YScAg4 (C2/m)

The starting structure is a calculated one from the Alexandria database (agm003751046).

We optimised the atoms and lattice with plane-wave r2SCAN in our DFT code, keeping the symmetry. For comparison we relaxed it with the hybrid HSE06 (our DFT code), PBEsol (our DFT code) and the machine-learned potential SevenNet-0.

Computing times, on virtual CPUs of a shared AMD EPYC server
Method | k-points | One run
r2SCAN (our DFT code) | 11×11×6 | 2.2 min on 1 CPU
PBEsol (our DFT code) | 11×11×6 | 83 s on 1 CPU
r2SCAN+SOC (our DFT code) | 11×11×6 | 1.7 min on 4 CPUs
OFR2 (VASP) | 11×11×6 | not given
HSE06 (our DFT code) | 9×9×5 | 51 s on 8 CPUs
SevenNet-0 | n/a | under 1 s on 1 CPU
One run is the wall time to compute the 6-atom cell from scratch, at fixed geometry with those k-points, plus any analysis of its bands, orbitals and charges, which differs between methods.

HSE06 tends to make a metal's bands too wide and its moments too large, so a GGA is often nearer to measurement. The density of states is a broadened average over interpolated bands, and can be 20% or more from the value at the Fermi level itself.

The crystal is monoclinic (C2/m). Its primitive cell in POSCAR format:
YScAg4
1.0
-1.7915 4.5229 -1.8124
-1.7915 4.5229 1.8124
7.2848 0.0027 0
Sc Y Ag
1 1 4
Direct
0 0 0.5
0 0 0
0.3316 0.3316 0.6543
0.6684 0.6684 0.3457
0.3328 0.3328 0.1811
0.6672 0.6672 0.8189

At 0 K, r2SCAN finds no imaginary vibration at the zone centre.

Property | r2SCAN | HSE06 | PBEsol | SevenNet-0
Formation energy (eV/atom) | −0.307 | −0.319 | −0.335 | −0.309
Volume per atom (Å³) | 19.91 | 20.22 | 19.28 | 20.57
Bulk modulus (GPa) | n/a | 82 | 95 | 73
Density of states at E_F (states/eV per atom) | 0.38 | 0.33 | 0.41 | n/a
Shear modulus (GPa) | n/a | 38 | 39 | 21
Debye temperature from elasticity (K) | n/a | 269 | 274 | 206
Highest phonon at Γ (cm⁻¹) | 220 | 221 | 225 | 210

It has no band gap in r2SCAN. It has none in HSE06 either.